Relaxed structures: AgCuGa2Se4

One point defect at a time was put into AgCuGa2Se4: Cu vacancy; O interstitial. The perfect cell has 32 atoms. Its lattice was held, and the atoms relaxed.

AgCuGa2Se4 (I-4), relaxed in PBEsol (VASP):
{"group": "I-4", "cell": {"a": 5.727, "c": 11.167}, "sites": [["Ag", "2d", 0, 0.5, 0.75], ["Cu", "2a", 0, 0, 0], ["Ga", "2b", 0, 0, 0.5], ["Ga", "2c", 0, 0.5, 0.25], ["Se", "8g", 0.2357, 0.7415, 0.1185]]}

A neutral Cu vacancy in AgCuGa2Se4 (I-4), 32-atom cell, relaxed in PBEsol (VASP):
{"group": "I-4", "cell": {"a": 8.099, "c": 22.334}, "sites": [["Ag", "8g", 0.2365, 0.248, 0.8783], ["Cu", "2b", 0, 0, 0.5], ["Cu", "2c", 0, 0.5, 0.25], ["Cu", "2d", 0, 0.5, 0.75], ["Ga", "4e", 0, 0, 0.2497], ["Ga", "4f", 0, 0.5, 0.5041], ["Ga", "8g", 0.246, 0.2529, 0.6232], ["Se", "8g", 0.0073, 0.2531, 0.69], ["Se", "8g", 0.0073, 0.7517, 0.4404], ["Se", "8g", 0.0121, 0.2532, 0.1898], ["Se", "8g", 0.0195, 0.7626, 0.9455]]}

A neutral O interstitial in AgCuGa2Se4 (I-4), 32-atom cell, relaxed in PBEsol (VASP):
33
Lattice="5.7269 5.7269 0 -5.7269 5.7269 0 -5.7269 0 11.1668" pbc="T T T"
Ga 2.823 8.573 0.037
Ga 2.867 2.907 0.076
Cu -5.644 5.855 0.091
Se -1.435 7.065 1.294
Se -1.498 1.386 1.385
Se -4.241 4.38 1.355
Se 1.449 4.404 1.366
Ag 0.052 2.834 2.839
Ga -2.751 5.669 2.755
Ga 2.869 5.725 2.831
Ag 0.098 8.489 2.802
Se -4.094 7.034 4.159
Se -1.546 9.939 4.194
Se -1.52 4.27 4.298
Se 1.558 7.084 4.372
Ga -5.692 5.624 5.327
Ga -0.008 5.669 5.6
Cu -2.867 8.508 5.593
Cu -3.105 3.111 5.685
O -6.408 7.231 5.825
Se -1.373 7.203 6.919
Se -4.438 9.789 6.898
Se -4.523 4.399 7.028
Se -7.538 7.508 7.205
Ga -5.778 2.849 8.405
Ag -8.701 5.521 8.383
Ag -2.83 5.746 8.439
Ga -5.861 8.666 8.528
Se -4.318 1.524 9.836
Se -4.405 7.233 9.842
Se -7.103 4.214 9.892
Se -1.352 4.379 10.014
Cu -5.708 5.714 11.135
